Relaxed structures: BaMgAu

Films of BaMgAu with (101) faces were cut to different thicknesses. Each has the bulk's composition, and bare surfaces. Indices refer to the conventional cell of the ordered crystal (P4/nmm). The in-plane lattice was held at the bulk's, and all atoms relaxed.

The (101) surface of BaMgAu (P4/nmm), 4.0 Å film, relaxed in r2SCAN:
6
Lattice="10.2688 0 0 0 4.4628 0 0 0 16.5453" pbc="T T F"
Au 7.649 0 6.73
Ba 5.452 2.231 7.141
Mg 9.148 2.231 7.209
Mg 8.142 0 9.336
Ba 1.569 0 9.404
Au 9.641 2.231 9.816

The (101) surface of BaMgAu (P4/nmm), 4.0 Å film, relaxed in PBEsol:
6
Lattice="9.7326 0 0 0 4.4691 0 0 0 16.5453" pbc="T T F"
Au 7.27 0 6.695
Ba 5.121 2.235 7.058
Mg 8.769 2.235 7.216
Mg 7.618 0 9.329
Ba 1.533 0 9.487
Au 9.117 2.235 9.85

The (101) surface of BaMgAu (P4/nmm), 4.0 Å film, relaxed in r2SCAN+SOC:
6
Lattice="9.8889 0 0 0 4.5161 0 0 0 16.5453" pbc="T T F"
Au 7.412 0 6.725
Ba 5.218 2.258 6.999
Mg 8.866 2.258 7.216
Mg 7.784 0 9.329
Ba 1.543 0 9.547
Au 9.238 2.258 9.82

The (101) surface of BaMgAu (P4/nmm), 7.9 Å film, relaxed in r2SCAN:
12
Lattice="10.2688 0 0 0 4.4628 0 0 0 20.5153" pbc="T T F"
Au 7.68 0 6.785
Mg 9.07 2.231 7.308
Ba 5.429 2.231 7.773
Ba 1.475 0 8.694
Mg 8.109 0 9.381
Au 9.665 2.231 10.061
Au 5.459 0 10.455
Mg 7.016 2.231 11.134
Ba 3.381 2.231 11.821
Ba 9.696 0 12.742
Mg 6.055 0 13.207
Au 7.445 2.231 13.73

The (101) surface of BaMgAu (P4/nmm), 7.9 Å film, relaxed in PBEsol:
12
Lattice="9.7326 0 0 0 4.4691 0 0 0 20.5153" pbc="T T F"
Au 7.51 0 6.837
Mg 8.842 2.235 7.406
Ba 5.276 2.235 7.673
Ba 1.603 0 8.762
Mg 7.771 0 9.455
Au 9.358 2.235 10.223
Au 4.976 0 10.292
Mg 6.564 2.235 11.06
Ba 2.999 2.235 11.753
Ba 9.059 0 12.843
Mg 5.493 0 13.109
Au 6.824 2.235 13.678

The (101) surface of BaMgAu (P4/nmm), 7.9 Å film, relaxed in r2SCAN+SOC:
12
Lattice="9.8889 0 0 0 4.5161 0 0 0 20.5153" pbc="T T F"
Au 7.673 0 6.856
Mg 8.937 2.258 7.437
Ba 5.367 2.258 7.635
Ba 1.583 0 8.742
Mg 7.881 0 9.466
Au 9.452 2.258 10.204
Au 5.113 0 10.311
Mg 6.684 2.258 11.049
Ba 3.093 2.258 11.774
Ba 9.198 0 12.881
Mg 5.628 0 13.078
Au 6.892 2.258 13.66

The (101) surface of BaMgAu (P4/nmm), 15.9 Å film, relaxed in r2SCAN:
24
Lattice="10.2688 0 0 0 4.4628 0 0 0 28.4554" pbc="T T F"
Au 7.387 0 6.776
Mg 8.776 2.231 7.244
Ba 5.188 2.231 7.865
Ba 1.233 0 8.467
Mg 7.929 0 9.36
Au 9.513 2.231 9.944
Au 5.421 0 10.497
Mg 6.92 2.231 11.257
Ba 3.173 2.231 11.819
Ba 9.639 0 12.556
Mg 5.91 0 13.247
Au 7.433 2.231 14.005
Au 3.361 0 14.45
Mg 4.883 2.231 15.209
Ba 1.155 2.231 15.899
Ba 7.621 0 16.636
Mg 3.874 0 17.198
Au 5.373 2.231 17.958
Au 1.28 0 18.511
Mg 2.865 2.231 19.095
Ba 9.561 2.231 19.988
Ba 5.606 0 20.59
Mg 2.018 0 21.211
Au 3.407 2.231 21.68

The (101) surface of BaMgAu (P4/nmm), 15.9 Å film, relaxed in PBEsol:
24
Lattice="9.7326 0 0 0 4.4691 0 0 0 28.4554" pbc="T T F"
Au 7.427 0 6.834
Mg 8.794 2.235 7.341
Ba 5.242 2.235 7.813
Ba 1.611 0 8.681
Mg 7.773 0 9.441
Au 9.363 2.235 10.092
Au 5.15 0 10.411
Mg 6.667 2.235 11.243
Ba 3.043 2.235 11.862
Ba 9.278 0 12.625
Mg 5.637 0 13.216
Au 7.135 2.235 14.009
Au 3.095 0 14.446
Mg 4.594 2.235 15.24
Ba 0.952 2.235 15.831
Ba 7.187 0 16.593
Mg 3.563 0 17.213
Au 5.081 2.235 18.044
Au 0.867 0 18.364
Mg 2.457 2.235 19.015
Ba 8.62 2.235 19.774
Ba 4.988 0 20.642
Mg 1.436 0 21.115
Au 2.803 2.235 21.621

The (101) surface of BaMgAu (P4/nmm), 15.9 Å film, relaxed in r2SCAN+SOC:
24
Lattice="9.8889 0 0 0 4.5161 0 0 0 28.4554" pbc="T T F"
Au 7.539 0 6.8
Mg 8.841 2.258 7.293
Ba 5.298 2.258 7.757
Ba 1.529 0 8.578
Mg 7.853 0 9.396
Au 9.417 2.258 10.026
Au 5.288 0 10.426
Mg 6.764 2.258 11.22
Ba 3.119 2.258 11.834
Ba 9.383 0 12.6
Mg 5.724 0 13.214
Au 7.189 2.258 13.99
Au 3.205 0 14.465
Mg 4.671 2.258 15.242
Ba 1.011 2.258 15.856
Ba 7.275 0 16.622
Mg 3.631 0 17.235
Au 5.107 2.258 18.029
Au 0.978 0 18.429
Mg 2.541 2.258 19.059
Ba 8.865 2.258 19.878
Ba 5.096 0 20.698
Mg 1.554 0 21.162
Au 2.855 2.258 21.656
